Relaxed structures: In5P3As2

Films of In5P3As2 with (100) faces were cut to different thicknesses. Each has the bulk's composition, and bare surfaces. Indices refer to the conventional cell of the ordered crystal (I-4m2). On the cubic axes of the simpler crystal in which P and As aren't told apart, (100) is of the type {110}. The in-plane lattice was held at the bulk's, and all atoms relaxed.

In5P3As2 (I-4m2), relaxed in PBE (Quantum ESPRESSO):
{"group": "I-4m2", "cell": {"a": 4.279, "c": 30.188}, "sites": [["As", "4f", 0, 0.5, 0.5522], ["In", "2b", 0, 0, 0.5], ["In", "4e", 0, 0, 0.1045], ["In", "4e", 0, 0, 0.2984], ["P", "2d", 0, 0.5, 0.75], ["P", "4f", 0, 0.5, 0.153]]}

The (100) surface of In5P3As2 (I-4m2), 4.3 Å film, relaxed in PBE (Quantum ESPRESSO):
20
Lattice="4.2795 0 0 0 30.1883 0 0 0 15.1408" pbc="T T F"
As 0 1.603 6.027
As 0 13.886 6.019
P 0 19.713 6.398
P 0 26.032 6.378
P 0 7.79 6.475
In 2.14 2.748 7.069
In 2.14 14.928 7.176
In 2.14 20.823 7.243
In 2.14 8.851 7.372
In 2.14 27.021 7.379
In 0 11.926 7.762
In 0 23.946 7.769
In 0 5.729 7.898
In 0 30.022 7.965
In 0 17.842 8.072
P 2.14 4.619 8.743
P 2.14 22.884 8.666
P 2.14 10.938 8.763
As 2.14 16.697 9.114
As 2.14 28.98 9.122

The (100) surface of In5P3As2 (I-4m2), 6.4 Å film, relaxed in PBE (Quantum ESPRESSO):
30
Lattice="4.2795 0 0 0 30.1883 0 0 0 17.2817" pbc="T T F"
As 0 1.556 6.197
As 0 13.449 6.197
P 0 7.537 6.312
P 0 19.679 6.312
P 0 25.58 6.313
In 2.14 14.839 6.842
In 2.14 2.934 6.865
In 2.14 8.811 6.881
In 2.14 20.957 6.877
In 2.14 26.867 6.859
In 0 0.333 8.641
P 2.14 4.807 8.641
In 0 6.316 8.641
P 2.14 10.71 8.641
In 0 12.23 8.641
As 2.14 16.823 8.641
In 0 18.458 8.641
P 2.14 22.851 8.641
In 0 24.36 8.641
As 2.14 28.876 8.641
In 2.14 2.934 10.416
In 2.14 8.811 10.401
In 2.14 14.839 10.44
In 2.14 20.957 10.405
In 2.14 26.867 10.423
P 0 7.537 10.97
P 0 19.679 10.969
P 0 25.58 10.969
As 0 1.556 11.085
As 0 13.449 11.085

The (100) surface of In5P3As2 (I-4m2), 8.6 Å film, relaxed in PBE (Quantum ESPRESSO):
40
Lattice="4.2795 0 0 0 30.1883 0 0 0 19.4225" pbc="T T F"
As 0 1.603 6.149
As 0 13.458 6.175
P 0 7.542 6.349
P 0 19.703 6.276
P 0 25.549 6.273
In 2.14 26.783 6.935
In 2.14 2.877 7.018
In 2.14 14.78 6.97
In 2.14 20.912 6.985
In 2.14 8.754 7.053
In 0 0.175 8.421
In 0 12.134 8.511
In 0 18.341 8.47
In 0 24.258 8.511
In 0 6.195 8.554
P 2.14 10.664 8.74
As 2.14 16.762 8.711
P 2.14 22.792 8.701
As 2.14 28.78 8.661
P 2.14 4.729 8.764
As 0 1.667 10.711
P 0 7.698 10.722
P 0 19.823 10.659
P 0 25.758 10.682
As 0 13.686 10.762
In 2.14 9.163 10.912
In 2.14 21.289 10.868
In 2.14 27.228 10.911
In 2.14 3.247 10.953
In 2.14 15.269 11.002
In 0 5.818 12.438
In 0 17.972 12.404
In 0 23.848 12.369
In 0 11.689 12.487
In 0 29.874 12.452
P 2.14 4.609 13.147
P 2.14 10.454 13.149
P 2.14 22.636 13.073
As 2.14 28.552 13.247
As 2.14 16.697 13.274
